Relaxed structures: ZnGa2S4

The crystal structure of ZnGa2S4 was changed from P-42m to I-42m or I-4. The composition was held, and the atoms and the lattice relaxed within each structure's symmetry.

ZnGa2S4 (P-42m), relaxed in PBE (GPAW):
{"group": "P-42m", "cell": {"a": 5.264, "c": 5.445}, "sites": [["Ga", "2f", 0, 0.5, 0.5], ["S", "4n", 0.2628, 0.2628, 0.2423], ["Zn", "1a", 0, 0, 0]]}
